Computed properties of ScIrGa2 (Cmcm)

The starting structure is a calculated one from the Open Quantum Materials Database.

The geometry is from r2SCAN (our DFT code, 500 eV cutoff) under symmetry constraints. Single-point runs followed with the hybrid HSE06 (our DFT code). Values from PBEsol (our DFT code) and the machine-learned potential PET-MAD-S 1.6 follow a separate relaxation.

Computing times, on virtual CPUs of a shared AMD EPYC server
Method | k-points | One run
r2SCAN (our DFT code) | 9×9×5 | 76 s on 1 CPU
r2SCAN (VASP) | 9×9×5 | not given
PBEsol (our DFT code) | 9×9×5 | 50 s on 1 CPU
rMS-RPBEl (VASP) | 9×9×5 | not given
r2SCAN+rVV10 (our DFT code) | 9×9×5 | 54 s on 1 CPU
HSE06 (our DFT code) | 9×9×5 | 93 s on 8 CPUs
PET-MAD-S 1.6 | n/a | under 1 s on 1 CPU
One run is the wall time to compute the 8-atom cell from scratch, at fixed geometry with those k-points, plus any analysis of its bands, orbitals and charges, which differs between methods.

HSE06 tends to make a metal's bands too wide and its moments too large, so a GGA is often nearer to measurement. The density of states is a broadened average over interpolated bands, and can be 20% or more from the value at the Fermi level itself.

Property | Method and value
Formation energy (eV/atom) | r2SCAN gives −0.802, PBEsol gives −0.739, PET-MAD-S 1.6 gives −0.826
Volume per atom (Å³) | r2SCAN gives 16.71, PBEsol gives 16.43, PET-MAD-S 1.6 gives 16.71
Bulk modulus (GPa) | PBEsol gives 131, PET-MAD-S 1.6 gives 120
Density of states at E_F (states/eV per atom) | r2SCAN gives 0.56, HSE06 gives 0.47, PBEsol gives 0.60
Shear modulus (GPa) | PBEsol gives 35, PET-MAD-S 1.6 gives 43
Debye temperature from elasticity (K) | PBEsol gives 253, PET-MAD-S 1.6 gives 281
Highest phonon at Γ (cm⁻¹) | PBEsol gives 235, PET-MAD-S 1.6 gives 234

It has no band gap in r2SCAN. It has none in HSE06 either.

At 0 K, PBEsol finds no imaginary vibration at the zone centre.

The crystal is orthorhombic (Cmcm). Its primitive cell in fractional coordinates:
a, b, c = 5.257, 5.257, 6.617 Å; α, β, γ = 90°, 90°, 133.02°
Sc 0.9174 0.0826 0.25
Sc 0.0826 0.9174 0.75
Ga 0.6329 0.3671 0.0505
Ga 0.3671 0.6329 0.9495
Ga 0.3671 0.6329 0.5505
Ga 0.6329 0.3671 0.4495
Ir 0.2039 0.7961 0.25
Ir 0.7961 0.2039 0.75